Relaxed structures: InAl2P3

One point defect at a time was put into InAl2P3: P vacancy (site 1 of 4); P vacancy (site 3 of 4); P vacancy (site 4 of 4). The perfect cell has 48 atoms. Its lattice was held, and the atoms relaxed.

InAl2P3 (R3), relaxed in r2SCAN:
{"group": "R3", "cell": {"a": 6.86, "c": 19.562}, "sites": [["Al", "3a", 0, 0, 0.6664], ["Al", "9b", 0.0042, 0.3336, 0.5001], ["In", "3a", 0, 0, 0.0017], ["In", "3a", 0, 0, 0.3304], ["P", "3a", 0, 0, 0.2003], ["P", "3a", 0, 0, 0.5426], ["P", "3a", 0, 0, 0.8718], ["P", "9b", 0.0195, 0.3492, 0.3789]]}

InAl2P3 (R3), relaxed in PBEsol:
{"group": "R3", "cell": {"a": 6.842, "c": 19.496}, "sites": [["Al", "3a", 0, 0, 0.3338], ["Al", "9b", 0.0001, 0.3376, 0.8331], ["In", "3a", 0, 0, 0.6698], ["In", "3a", 0, 0, 0.9982], ["P", "3a", 0, 0, 0.128], ["P", "3a", 0, 0, 0.4575], ["P", "3a", 0, 0, 0.7997], ["P", "9b", 0.0038, 0.3181, 0.2879]]}

InAl2P3 (R3), relaxed in r2SCAN+D3(BJ)-ATM:
{"group": "R3", "cell": {"a": 6.836, "c": 19.497}, "sites": [["Al", "3a", 0, 0, 0.3337], ["Al", "9b", 0.0002, 0.3376, 0.8332], ["In", "3a", 0, 0, 0.6697], ["In", "3a", 0, 0, 0.9983], ["P", "3a", 0, 0, 0.1282], ["P", "3a", 0, 0, 0.4574], ["P", "3a", 0, 0, 0.7998], ["P", "9b", 0.0038, 0.3175, 0.2878]]}

A neutral P vacancy (site 1 of 4) in InAl2P3 (R3), 48-atom cell, spin-polarized, relaxed in r2SCAN:
{"group": "R3", "cell": {"a": 13.72, "c": 19.562}, "sites": [["Al", "3a", 0, 0, 0.3484], ["Al", "9b", 0.0003, 0.3306, 0.8331], ["Al", "9b", 0.0004, 0.5003, 0.3328], ["Al", "9b", 0.0004, 0.8317, 0.8329], ["Al", "9b", 0.0023, 0.8337, 0.4955], ["Al", "9b", 0.1652, 0.1624, 0.1696], ["In", "3a", 0, 0, 0.6683], ["In", "3a", 0, 0, 0.9989], ["In", "9b", 0.0009, 0.501, 0.6702], ["In", "9b", 0.1671, 0.8321, 0.3298], ["P", "3a", 0, 0, 0.1291], ["P", "3a", 0, 0, 0.7984], ["P", "9b", 0.0025, 0.5008, 0.8004], ["P", "9b", 0.0101, 0.336, 0.621], ["P", "9b", 0.0107, 0.8368, 0.6175], ["P", "9b", 0.1553, 0.1533, 0.2923], ["P", "9b", 0.1652, 0.6747, 0.6207], ["P", "9b", 0.1662, 0.8321, 0.7907], ["P", "9b", 0.167, 0.3354, 0.4599]]}

A neutral P vacancy (site 1 of 4) in InAl2P3 (R3), 48-atom cell, spin-polarized, relaxed in PBEsol:
{"group": "R3", "cell": {"a": 13.684, "c": 19.496}, "sites": [["Al", "3a", 0, 0, 0.3552], ["Al", "9b", 0.0004, 0.8312, 0.8326], ["Al", "9b", 0.0004, 0.3304, 0.8328], ["Al", "9b", 0.0007, 0.5004, 0.3327], ["Al", "9b", 0.0024, 0.8362, 0.4939], ["Al", "9b", 0.1649, 0.1621, 0.1705], ["In", "3a", 0, 0, 0.6686], ["In", "3a", 0, 0, 0.9987], ["In", "9b", 0.0005, 0.5013, 0.6705], ["In", "9b", 0.1669, 0.8317, 0.3288], ["P", "3a", 0, 0, 0.1288], ["P", "3a", 0, 0, 0.7985], ["P", "9b", 0.0021, 0.5007, 0.8008], ["P", "9b", 0.0099, 0.3365, 0.621], ["P", "9b", 0.0108, 0.8376, 0.6165], ["P", "9b", 0.1532, 0.1513, 0.2938], ["P", "9b", 0.165, 0.6745, 0.6207], ["P", "9b", 0.1661, 0.8316, 0.7907], ["P", "9b", 0.1667, 0.3348, 0.459]]}

A neutral P vacancy (site 1 of 4) in InAl2P3 (R3), 48-atom cell, spin-polarized, relaxed in r2SCAN+D3(BJ)-ATM:
{"group": "R3", "cell": {"a": 13.672, "c": 19.497}, "sites": [["Al", "3a", 0, 0, 0.3512], ["Al", "9b", 0.0003, 0.8315, 0.8328], ["Al", "9b", 0.0004, 0.3305, 0.833], ["Al", "9b", 0.0005, 0.5004, 0.3328], ["Al", "9b", 0.0024, 0.8347, 0.4948], ["Al", "9b", 0.1651, 0.1623, 0.17], ["In", "3a", 0, 0, 0.6685], ["In", "3a", 0, 0, 0.999], ["In", "9b", 0.0008, 0.5012, 0.6703], ["In", "9b", 0.1671, 0.8319, 0.3294], ["P", "3a", 0, 0, 0.1291], ["P", "3a", 0, 0, 0.7986], ["P", "9b", 0.0023, 0.5008, 0.8006], ["P", "9b", 0.0102, 0.3362, 0.6209], ["P", "9b", 0.011, 0.8372, 0.617], ["P", "9b", 0.1545, 0.1525, 0.2928], ["P", "9b", 0.1651, 0.6748, 0.6207], ["P", "9b", 0.1662, 0.8319, 0.7907], ["P", "9b", 0.1669, 0.3352, 0.4595]]}

A neutral P vacancy (site 3 of 4) in InAl2P3 (R3), 48-atom cell, spin-polarized, relaxed in r2SCAN:
{"group": "R3", "cell": {"a": 13.72, "c": 19.562}, "sites": [["Al", "3a", 0, 0, 0.3293], ["Al", "9b", 0.0029, 0.3344, 0.4995], ["Al", "9b", 0.0035, 0.8369, 0.4986], ["Al", "9b", 0.1602, 0.6679, 0.8267], ["Al", "9b", 0.1656, 0.8319, 0.6669], ["Al", "9b", 0.1658, 0.1637, 0.8393], ["In", "3a", 0, 0, 0.0423], ["In", "3a", 0, 0, 0.6698], ["In", "9b", 0.0001, 0.5018, 0.6649], ["In", "9b", 0.1662, 0.8328, 0.3304], ["P", "3a", 0, 0, 0.4538], ["P", "3a", 0, 0, 0.7999], ["P", "9b", 0.006, 0.5024, 0.458], ["P", "9b", 0.0099, 0.3344, 0.6207], ["P", "9b", 0.0101, 0.8356, 0.6198], ["P", "9b", 0.1571, 0.1567, 0.2814], ["P", "9b", 0.1655, 0.156, 0.9623], ["P", "9b", 0.1661, 0.831, 0.4614], ["P", "9b", 0.1677, 0.3377, 0.1291]]}

A neutral P vacancy (site 3 of 4) in InAl2P3 (R3), 48-atom cell, spin-polarized, relaxed in PBEsol:
{"group": "R3", "cell": {"a": 13.684, "c": 19.496}, "sites": [["Al", "3a", 0, 0, 0.3299], ["Al", "9b", 0.0029, 0.3343, 0.4992], ["Al", "9b", 0.0033, 0.8366, 0.4984], ["Al", "9b", 0.1629, 0.668, 0.8255], ["Al", "9b", 0.1655, 0.8316, 0.6674], ["Al", "9b", 0.1657, 0.1638, 0.8398], ["In", "3a", 0, 0, 0.0439], ["In", "3a", 0, 0, 0.6698], ["In", "9b", 0.0001, 0.5005, 0.9968], ["In", "9b", 0.165, 0.8313, 0.9979], ["P", "3a", 0, 0, 0.4541], ["P", "3a", 0, 0, 0.7998], ["P", "9b", 0.0058, 0.5024, 0.4584], ["P", "9b", 0.01, 0.3344, 0.6207], ["P", "9b", 0.01, 0.8355, 0.6199], ["P", "9b", 0.1569, 0.1566, 0.2809], ["P", "9b", 0.1638, 0.1547, 0.9633], ["P", "9b", 0.166, 0.8306, 0.4612], ["P", "9b", 0.1674, 0.3372, 0.1288]]}

A neutral P vacancy (site 3 of 4) in InAl2P3 (R3), 48-atom cell, spin-polarized, relaxed in r2SCAN+D3(BJ)-ATM:
{"group": "R3", "cell": {"a": 13.672, "c": 19.497}, "sites": [["Al", "3a", 0, 0, 0.3296], ["Al", "9b", 0.003, 0.3344, 0.4994], ["Al", "9b", 0.0034, 0.8368, 0.4985], ["Al", "9b", 0.1613, 0.6679, 0.8263], ["Al", "9b", 0.1656, 0.8318, 0.6671], ["Al", "9b", 0.1658, 0.1638, 0.8394], ["In", "3a", 0, 0, 0.0432], ["In", "3a", 0, 0, 0.6699], ["In", "9b", 0.1649, 0.8315, 0.9981], ["In", "9b", 0.1661, 0.8328, 0.3304], ["P", "3a", 0, 0, 0.4539], ["P", "3a", 0, 0, 0.8], ["P", "9b", 0.0058, 0.5024, 0.4581], ["P", "9b", 0.01, 0.3343, 0.6206], ["P", "9b", 0.0102, 0.8356, 0.6198], ["P", "9b", 0.1569, 0.1565, 0.2811], ["P", "9b", 0.165, 0.1555, 0.9625], ["P", "9b", 0.166, 0.8309, 0.4614], ["P", "9b", 0.1676, 0.3375, 0.129]]}

A neutral P vacancy (site 4 of 4) in InAl2P3 (R3), 48-atom cell, spin-polarized, relaxed in r2SCAN:
{"group": "R3", "cell": {"a": 13.72, "c": 19.562}, "sites": [["Al", "3a", 0, 0, 0.3336], ["Al", "9b", 0.0001, 0.8215, 0.8269], ["Al", "9b", 0.0004, 0.3345, 0.4995], ["Al", "9b", 0.0004, 0.8389, 0.5056], ["Al", "9b", 0.0011, 0.5015, 0.3296], ["Al", "9b", 0.1649, 0.1644, 0.1655], ["In", "3a", 0, 0, 0.7122], ["In", "3a", 0, 0, 0.9945], ["In", "9b", 0.0003, 0.5007, 0.6684], ["In", "9b", 0.165, 0.8308, 0.3311], ["P", "3a", 0, 0, 0.1248], ["P", "3a", 0, 0, 0.4576], ["P", "9b", 0.0065, 0.5025, 0.1285], ["P", "9b", 0.0083, 0.3346, 0.6205], ["P", "9b", 0.0091, 0.8468, 0.6285], ["P", "9b", 0.1585, 0.1567, 0.2866], ["P", "9b", 0.165, 0.674, 0.6152], ["P", "9b", 0.1662, 0.8312, 0.1328], ["P", "9b", 0.1679, 0.3382, 0.7872]]}

A neutral P vacancy (site 4 of 4) in InAl2P3 (R3), 48-atom cell, spin-polarized, relaxed in PBEsol:
{"group": "R3", "cell": {"a": 13.684, "c": 19.496}, "sites": [["Al", "3a", 0, 0, 0.3338], ["Al", "9b", 0.0002, 0.3346, 0.4992], ["Al", "9b", 0.0004, 0.839, 0.5062], ["Al", "9b", 0.0004, 0.8242, 0.8257], ["Al", "9b", 0.0012, 0.5017, 0.3291], ["Al", "9b", 0.1653, 0.1647, 0.1653], ["In", "3a", 0, 0, 0.7145], ["In", "3a", 0, 0, 0.9947], ["In", "9b", 0.0008, 0.501, 0.6684], ["In", "9b", 0.1648, 0.8306, 0.3314], ["P", "3a", 0, 0, 0.1248], ["P", "3a", 0, 0, 0.4577], ["P", "9b", 0.0062, 0.5025, 0.1287], ["P", "9b", 0.0077, 0.3344, 0.6206], ["P", "9b", 0.0086, 0.8484, 0.6296], ["P", "9b", 0.1589, 0.157, 0.2867], ["P", "9b", 0.1652, 0.6738, 0.6146], ["P", "9b", 0.1661, 0.8309, 0.1328], ["P", "9b", 0.1677, 0.338, 0.7867]]}

A neutral P vacancy (site 4 of 4) in InAl2P3 (R3), 48-atom cell, spin-polarized, relaxed in r2SCAN+D3(BJ)-ATM:
{"group": "R3", "cell": {"a": 13.672, "c": 19.497}, "sites": [["Al", "3a", 0, 0, 0.3337], ["Al", "9b", 0.0002, 0.8225, 0.8265], ["Al", "9b", 0.0004, 0.3345, 0.4994], ["Al", "9b", 0.0005, 0.839, 0.5058], ["Al", "9b", 0.0011, 0.5015, 0.3295], ["Al", "9b", 0.1651, 0.1644, 0.1654], ["In", "3a", 0, 0, 0.7133], ["In", "3a", 0, 0, 0.9946], ["In", "9b", 0.0005, 0.5008, 0.6685], ["In", "9b", 0.165, 0.8308, 0.3312], ["P", "3a", 0, 0, 0.1248], ["P", "3a", 0, 0, 0.4576], ["P", "9b", 0.0063, 0.5025, 0.1285], ["P", "9b", 0.0082, 0.3346, 0.6205], ["P", "9b", 0.0091, 0.8474, 0.6288], ["P", "9b", 0.1585, 0.1566, 0.2866], ["P", "9b", 0.1651, 0.6741, 0.6149], ["P", "9b", 0.1661, 0.8311, 0.1329], ["P", "9b", 0.1678, 0.338, 0.787]]}
